Zn2CdSnO4 (P4mm)

This crystal was built from Mg2CdSnO4 (P4mm; itself made from SnO by substitution) by replacing Mg by Zn.

We optimised the atoms and lattice with plane-wave PBE in VASP, keeping the symmetry. For comparison we relaxed it with the machine-learned potential MACE-MPA-0.

Computing times, on virtual CPUs of a shared server
Method | k-points | One run
PBE (VASP) | 10×10×6 | 2.6 min on 6 CPUs
MACE-MPA-0 | n/a | under 1 s on 1 CPU
One run is the wall time to compute the 8-atom cell from scratch, at fixed geometry with those k-points, plus any analysis of its bands, orbitals and charges, which differs between methods.

A machine-learned potential finds that this structure, once disturbed, distorts and gains at least 218 meV per atom.

The crystal is tetragonal (P4mm). Its primitive cell in extended XYZ format, in Å:
8
Lattice="3.9929 0 0 0 3.9929 0 0 0 8.0189" pbc="T T T"
O 1.996 0 7.6
O 0 1.996 7.6
O 1.996 0 4.367
O 0 1.996 4.367
Zn 0 0 4.983
Zn 1.996 1.996 7.312
Cd 0 0 0.546
Sn 1.996 1.996 3.318

Zn has 4 O at 2.02 to 2.09 Å; Cd has 4 O at 2.22 Å; Sn has 4 O at 2.26 Å.

Method | Formation energy (eV/atom) | Volume per atom (Å³)
PBE | −0.975 | 15.98
MACE-MPA-0 | −1.129 | 16.13

It has no band gap in PBE.

At 0 K, MACE-MPA-0 finds it unstable, with imaginary vibration at the zone centre (down to 130i cm⁻¹).